Computed properties of Ta4RuNi (I422)

The starting structure is that of Ta2Co (I4/mcm), with Co replaced by equal parts of Ru and Ni in one ordered arrangement.

PBE: plane-wave DFT (Quantum ESPRESSO), gave the structure
MACE-MPA-0: machine-learned potential, relaxed for itself

Computing times, on virtual CPUs of a shared server
Method | k-points | One run
PBE (Quantum ESPRESSO) | 9×9×9 | 2.4 min on 8 CPUs
MACE-MPA-0 | n/a | under 1 s on 1 CPU
One run is the wall time to compute the 6-atom cell from scratch, at fixed geometry with those k-points, plus any analysis of its bands, orbitals and charges, which differs between methods.

The density of states is a broadened average over interpolated bands, and can be 20% or more from the value at the Fermi level itself. The properties listed below are for a state with no moment on Ni.

data_Ta4RuNi
_symmetry_space_group_name_H-M 'I422'
_symmetry_Int_Tables_number 97
_cell_length_a 6.254
_cell_length_b 6.254
_cell_length_c 5.067
_cell_angle_alpha 90
_cell_angle_beta 90
_cell_angle_gamma 90
loop_
_atom_site_label
_atom_site_fract_x
_atom_site_fract_y
_atom_site_fract_z
Ni1 0 0 0
Ru1 0 0 0.5
Ta1 0.3413 0.1587 0.25

Formation energy (eV/atom): PBE gives −0.203, MACE-MPA-0 gives −0.200
Volume per atom (Å³): PBE gives 16.52, MACE-MPA-0 gives 16.37
Bulk modulus (GPa): MACE-MPA-0 gives 230
Density of states at E_F (states/eV per atom): PBE gives 0.79

It has no band gap in PBE, and the states at the Fermi level are mainly Ta d.

At 0 K, MACE-MPA-0 finds no imaginary vibration in a supercell of 48 atoms.